Relaxed structures: WTe2

In WTe2, one Te atom in 16 was replaced by P, S or Br. All runs used one cell of 24 atoms, in which the atoms and the lattice relaxed.

P substituting for Te in WTe2 (P63/mmc), 1 in 16, spin-polarized, relaxed in rev-vdW-DF2 (VASP):
{"group": "P3m1", "cell": {"a": 7.047, "c": 13.927}, "sites": [["P", "1a", 0, 0, 0.8606], ["Te", "1a", 0, 0, 0.6154], ["Te", "1c", "2/3", "1/3", 0.1169], ["Te", "1c", "2/3", "1/3", 0.3788], ["Te", "3d", 0.0006, 0.5003, 0.6256], ["Te", "3d", 0.0024, 0.5012, 0.8843], ["Te", "3d", 0.1655, 0.3311, 0.1163], ["Te", "3d", 0.1672, 0.3344, 0.3791], ["W", "1a", 0, 0, 0.2486], ["W", "1c", "2/3", "1/3", 0.7553], ["W", "3d", 0.0007, 0.5003, 0.2473], ["W", "3d", 0.158, 0.316, 0.7555]]}

S substituting for Te in WTe2 (P63/mmc), 1 in 16, relaxed in rev-vdW-DF2 (VASP):
{"group": "P3m1", "cell": {"a": 7.021, "c": 14.092}, "sites": [["S", "1a", 0, 0, 0.8563], ["Te", "1a", 0, 0, 0.6158], ["Te", "1c", "2/3", "1/3", 0.1199], ["Te", "1c", "2/3", "1/3", 0.3797], ["Te", "3d", 0.0011, 0.5005, 0.882], ["Te", "3d", 0.0019, 0.5009, 0.6244], ["Te", "3d", 0.166, 0.3319, 0.1196], ["Te", "3d", 0.167, 0.3341, 0.3799], ["W", "1a", 0, 0, 0.2505], ["W", "1c", "2/3", "1/3", 0.7528], ["W", "3d", 0.0004, 0.5002, 0.2496], ["W", "3d", 0.1599, 0.3199, 0.7528]]}
